Relaxed structures: AgAsS

Films of AgAsS with (001) faces were cut to different thicknesses. Each has the bulk's composition, and bare surfaces. Indices refer to the conventional cell of the ordered crystal (Pnma). The in-plane lattice was held at the bulk's, and all atoms relaxed.

The (001) surface of AgAsS (Pnma), 5.9 Å film, relaxed in r2SCAN:
12
Lattice="12.0276 0 0 0 3.8739 0 0 0 18.1955" pbc="T T F"
As 5.674 2.905 6.96
S 1.67 2.905 7.053
Ag 9.582 2.905 7.644
S 7.31 2.905 8.308
As 11.953 2.905 8.28
Ag 3.613 2.905 8.536
Ag 8.415 0.968 9.66
As 0.074 0.968 9.915
S 4.717 0.968 9.888
Ag 2.445 0.968 10.552
S 10.358 0.968 11.143
As 6.354 0.968 11.236

The (001) surface of AgAsS (Pnma), 5.9 Å film, relaxed in PBEsol:
12
Lattice="11.8449 0 0 0 3.8911 0 0 0 18.1955" pbc="T T F"
S 1.653 2.918 7.031
As 5.58 2.918 7.023
Ag 9.411 2.918 7.696
As 11.763 2.918 8.285
S 7.192 2.918 8.414
Ag 3.516 2.918 8.553
Ag 8.329 0.973 9.643
S 4.653 0.973 9.781
As 0.082 0.973 9.91
Ag 2.434 0.973 10.499
As 6.264 0.973 11.172
S 10.192 0.973 11.165

The (001) surface of AgAsS (Pnma), 8.9 Å film, relaxed in r2SCAN:
18
Lattice="12.0276 0 0 0 3.8739 0 0 0 21.1455" pbc="T T F"
As 5.758 2.905 6.606
S 1.869 2.905 7.111
Ag 9.743 2.905 7.619
S 7.362 2.905 8.032
As 0.124 2.905 8.33
Ag 3.96 2.905 8.458
Ag 8.368 0.968 9.433
As 0.311 0.968 9.96
S 4.33 0.968 10.204
S 10.343 0.968 10.941
As 6.325 0.968 11.185
Ag 2.355 0.968 11.713
Ag 9.974 2.905 12.688
As 6.138 2.905 12.815
S 1.348 2.905 13.113
Ag 3.729 2.905 13.527
S 7.883 2.905 14.034
As 11.772 2.905 14.539

The (001) surface of AgAsS (Pnma), 8.9 Å film, relaxed in PBEsol:
18
Lattice="11.8449 0 0 0 3.8911 0 0 0 21.1455" pbc="T T F"
As 5.644 2.918 6.681
S 1.88 2.918 7.153
Ag 9.589 2.918 7.699
S 7.245 2.918 8.123
As 0.128 2.918 8.382
Ag 3.894 2.918 8.534
Ag 8.25 0.973 9.429
As 0.325 0.973 9.996
S 4.235 0.973 10.169
S 10.158 0.973 10.976
As 6.248 0.973 11.15
Ag 2.328 0.973 11.717
Ag 9.816 2.918 12.611
As 6.051 2.918 12.764
S 1.323 2.918 13.023
Ag 3.666 2.918 13.446
S 7.802 2.918 13.993
As 11.566 2.918 14.464

The (001) surface of AgAsS (Pnma), 11.8 Å film, relaxed in r2SCAN:
24
Lattice="12.0276 0 0 0 3.8739 0 0 0 24.0955" pbc="T T F"
As 5.555 2.905 6.57
S 1.731 2.905 7.108
Ag 9.574 2.905 7.573
S 7.185 2.905 7.971
As 11.987 2.905 8.283
Ag 3.816 2.905 8.471
Ag 8.103 0.968 9.375
As 0.132 0.968 9.913
S 4.18 0.968 10.193
S 10.12 0.968 10.823
As 6.137 0.968 11.231
Ag 2.094 0.968 11.597
Ag 9.934 2.905 12.498
As 5.891 2.905 12.865
S 1.908 2.905 13.273
S 7.847 2.905 13.903
As 11.895 2.905 14.182
Ag 3.925 2.905 14.721
Ag 8.211 0.968 15.625
As 0.041 0.968 15.813
S 4.843 0.968 16.124
Ag 2.453 0.968 16.522
S 10.296 0.968 16.988
As 6.473 0.968 17.526

The (001) surface of AgAsS (Pnma), 11.8 Å film, relaxed in PBEsol:
24
Lattice="11.8449 0 0 0 3.8911 0 0 0 24.0955" pbc="T T F"
As 5.434 2.918 6.661
S 1.736 2.918 7.194
Ag 9.406 2.918 7.685
S 7.052 2.918 8.091
As 11.794 2.918 8.368
Ag 3.754 2.918 8.573
Ag 7.974 0.973 9.396
As 0.133 0.973 9.985
S 4.088 0.973 10.187
S 9.92 0.973 10.888
As 6.057 0.973 11.237
Ag 2.076 0.973 11.631
Ag 9.769 2.918 12.464
As 5.788 2.918 12.858
S 1.925 2.918 13.208
S 7.757 2.918 13.909
As 11.712 2.918 14.11
Ag 3.871 2.918 14.699
Ag 8.091 0.973 15.522
As 0.051 0.973 15.727
S 4.793 0.973 16.004
Ag 2.439 0.973 16.411
S 10.109 0.973 16.902
As 6.411 0.973 17.434

The (001) surface of AgAsS (Pnma), 14.8 Å film, relaxed in r2SCAN:
30
Lattice="12.0276 0 0 0 3.8739 0 0 0 27.0455" pbc="T T F"
As 5.659 2.905 6.568
S 1.844 2.905 7.031
Ag 9.683 2.905 7.561
S 7.288 2.905 7.97
As 0.086 2.905 8.23
Ag 3.896 2.905 8.444
Ag 8.226 0.968 9.37
As 0.284 0.968 9.857
S 4.226 0.968 10.172
S 10.276 0.968 10.771
As 6.202 0.968 11.174
Ag 2.17 0.968 11.649
Ag 10.139 2.905 12.435
As 5.962 2.905 12.798
S 1.967 2.905 13.308
S 7.981 2.905 13.737
As 11.976 2.905 14.248
Ag 4.125 2.905 14.61
Ag 8.183 0.968 15.396
As 0.188 0.968 15.872
S 4.263 0.968 16.275
S 10.24 0.968 16.873
As 6.298 0.968 17.188
Ag 2.212 0.968 17.675
Ag 9.91 2.905 18.602
As 6.1 2.905 18.816
S 1.274 2.905 19.076
Ag 3.669 2.905 19.484
S 7.858 2.905 20.015
As 11.673 2.905 20.478

The (001) surface of AgAsS (Pnma), 14.8 Å film, relaxed in PBEsol:
30
Lattice="11.8449 0 0 0 3.8911 0 0 0 27.0455" pbc="T T F"
As 5.534 2.918 6.702
S 1.854 2.918 7.153
Ag 9.513 2.918 7.714
S 7.153 2.918 8.129
As 0.077 2.918 8.347
Ag 3.829 2.918 8.595
Ag 8.106 0.973 9.421
As 0.293 0.973 9.958
S 4.15 0.973 10.213
S 10.086 0.973 10.866
As 6.141 0.973 11.225
Ag 2.159 0.973 11.708
Ag 9.978 2.918 12.428
As 5.871 2.918 12.828
S 1.981 2.918 13.269
S 7.904 2.918 13.776
As 11.793 2.918 14.218
Ag 4.056 2.918 14.617
Ag 8.082 0.973 15.337
As 0.218 0.973 15.821
S 4.164 0.973 16.18
S 10.072 0.973 16.833
As 6.215 0.973 17.088
Ag 2.184 0.973 17.625
Ag 9.751 2.918 18.451
As 6 2.918 18.698
S 1.231 2.918 18.916
Ag 3.591 2.918 19.331
S 7.776 2.918 19.892
As 11.457 2.918 20.343
